Relaxed structures: WMoS4

One point defect at a time was put into WMoS4: W vacancy; S-on-W antisite. The perfect cell has 48 atoms. Its lattice was held, and the atoms relaxed.

A neutral W vacancy in WMoS4 (P-3m1), 48-atom cell, relaxed in PBE+D3(BJ):
{"group": "P3m1", "cell": {"a": 6.304, "c": 24.239}, "sites": [["Mo", "1a", 0, 0, 0.8752], ["Mo", "1b", "1/3", "2/3", 0.1251], ["Mo", "3d", 0, 0.5, 0.8752], ["Mo", "3d", 0.3334, 0.1667, 0.1252], ["S", "1a", 0, 0, 0.0606], ["S", "1a", 0, 0, 0.1897], ["S", "1a", 0, 0, 0.56], ["S", "1a", 0, 0, 0.6899], ["S", "1b", "1/3", "2/3", 0.3118], ["S", "1b", "1/3", "2/3", 0.4375], ["S", "1b", "1/3", "2/3", 0.8107], ["S", "1b", "1/3", "2/3", 0.9398], ["S", "3d", 0, 0.5, 0.1898], ["S", "3d", 0, 0.5, 0.5599], ["S", "3d", 0.3333, "1/6", 0.8107], ["S", "3d", 0.3333, "1/6", 0.9398], ["S", "3d", 0.3344, 0.1672, 0.4392], ["S", "3d", 0.3345, 0.1673, 0.31], ["S", "3d", 0.5, 0, 0.0606], ["S", "3d", 0.5, 0.0001, 0.69], ["W", "1b", "1/3", "2/3", 0.625], ["W", "3d", 0.3334, 0.1667, 0.6249], ["W", "3d", 0.507, 0.0141, 0.3747]]}

A neutral S-on-W antisite in WMoS4 (P-3m1), 48-atom cell, relaxed in PBE+D3(BJ):
48
Lattice="3.1518 -5.4591 0 3.1518 5.4591 0 0 0 24.2387" pbc="T T T"
S 3.146 -3.624 1.482
S 1.571 -0.894 1.48
S 4.723 -0.893 1.483
S 3.148 1.835 1.482
Mo 3.147 -1.805 3.046
Mo 1.571 0.927 3.047
Mo 3.148 3.654 3.046
Mo 4.723 0.926 3.05
S 3.149 -3.622 4.614
S 1.571 -0.893 4.609
S 4.723 -0.897 4.614
S 3.146 1.837 4.614
S 3.195 -1.796 7.507
S 1.571 0.925 7.528
S 4.723 0.932 7.517
S 3.099 3.664 7.507
W 3.21 -3.635 9.084
S 1.571 -1.627 9.085
W 4.723 -0.874 9.084
W 3.085 1.824 9.084
S 1.571 0.926 10.64
S 3.195 -1.796 10.661
S 4.723 0.932 10.651
S 3.1 3.663 10.661
S 3.149 -3.619 13.563
S 1.571 -0.89 13.568
S 4.723 -0.894 13.564
S 3.146 1.84 13.563
W 3.147 -1.801 15.142
W 1.571 0.93 15.14
W 4.723 0.93 15.138
W 3.148 3.658 15.142
S 3.147 -3.621 16.717
S 1.571 -0.89 16.718
S 4.723 -0.89 16.716
S 3.148 1.838 16.717
S 3.147 -1.803 19.655
S 1.571 0.927 19.655
S 4.723 0.927 19.655
S 3.147 3.656 19.655
Mo 3.147 -3.623 21.221
Mo 1.571 -0.893 21.221
Mo 4.723 -0.893 21.221
Mo 3.147 1.836 21.221
S 3.147 -1.803 22.786
S 1.571 0.927 22.786
S 4.723 0.926 22.786
S 3.147 3.656 22.786
